Relaxed structures: Y3Cu2In3

In Y3Cu2In3, every Cu atom was replaced by Mn, Co or Zn. Each began in the structure of Y3Cu2In3, and the atoms and the lattice relaxed within its symmetry.

Y3Cu2In3 (P-62m), relaxed in PBEsol (doubtful: the k-mesh, or the interpolation on it, may be too coarse):
{"group": "P-62m", "cell": {"a": 7.453, "c": 3.671}, "sites": [["Cu", "2d", "1/3", "2/3", 0.5], ["In", "3g", 0, 0.2388, 0.5], ["Y", "3f", 0, 0.5873, 0]]}

Y3Cu2In3 (P-62m), relaxed in HISS (doubtful: differences from other cells or methods may come from unequal k-meshes, smearings or other settings):
{"group": "P-62m", "cell": {"a": 7.532, "c": 3.762}, "sites": [["Cu", "2d", "1/3", "2/3", 0.5], ["In", "3g", 0, 0.2437, 0.5], ["Y", "3f", 0, 0.591, 0]]}

Y3Cu2In3 (P-62m), relaxed in HSE06 (doubtful: differences from other cells or methods may come from unequal k-meshes, smearings or other settings):
{"group": "P-62m", "cell": {"a": 7.545, "c": 3.759}, "sites": [["Cu", "2d", "1/3", "2/3", 0.5], ["In", "3g", 0, 0.2438, 0.5], ["Y", "3f", 0, 0.5908, 0]]}

Y3Mn2In3 (P-62m), spin-polarized, relaxed in HISS (doubtful):
{"group": "P-62m", "cell": {"a": 7.622, "c": 4.046}, "sites": [["In", "3g", 0, 0.2462, 0.5], ["Mn", "2d", "1/3", "2/3", 0.5], ["Y", "3f", 0, 0.6046, 0]]}

Y3Mn2In3 (P-62m), spin-polarized, relaxed in HSE06 (doubtful):
{"group": "P-62m", "cell": {"a": 7.611, "c": 4.031}, "sites": [["In", "3g", 0, 0.2473, 0.5], ["Mn", "2d", "1/3", "2/3", 0.5], ["Y", "3f", 0, 0.6041, 0]]}

Y3Co2In3 (P-62m), relaxed in HISS (doubtful: differences from other cells or methods may come from unequal k-meshes, smearings or other settings):
{"group": "P-62m", "cell": {"a": 7.505, "c": 3.552}, "sites": [["Co", "2d", "1/3", "2/3", 0.5], ["In", "3g", 0, 0.2317, 0.5], ["Y", "3f", 0, 0.577, 0]]}

Y3Co2In3 (P-62m), relaxed in HSE06 (doubtful: differences from other cells or methods may come from unequal k-meshes, smearings or other settings):
{"group": "P-62m", "cell": {"a": 7.492, "c": 3.564}, "sites": [["Co", "2d", "1/3", "2/3", 0.5], ["In", "3g", 0, 0.2336, 0.5], ["Y", "3f", 0, 0.5773, 0]]}

Y3Zn2In3 (P-62m), relaxed in HISS (doubtful: it relaxed to a cell whose proportions differ from the given one's by over 8%):
{"group": "P-62m", "cell": {"a": 7.297, "c": 4.195}, "sites": [["In", "3g", 0, 0.2456, 0.5], ["Y", "3f", 0, 0.6025, 0], ["Zn", "2d", "1/3", "2/3", 0.5]]}

Y3Zn2In3 (P-62m), relaxed in HSE06 (doubtful: it relaxed to a cell whose proportions differ from the given one's by over 8%):
{"group": "P-62m", "cell": {"a": 7.326, "c": 4.18}, "sites": [["In", "3g", 0, 0.2455, 0.5], ["Y", "3f", 0, 0.6027, 0], ["Zn", "2d", "1/3", "2/3", 0.5]]}
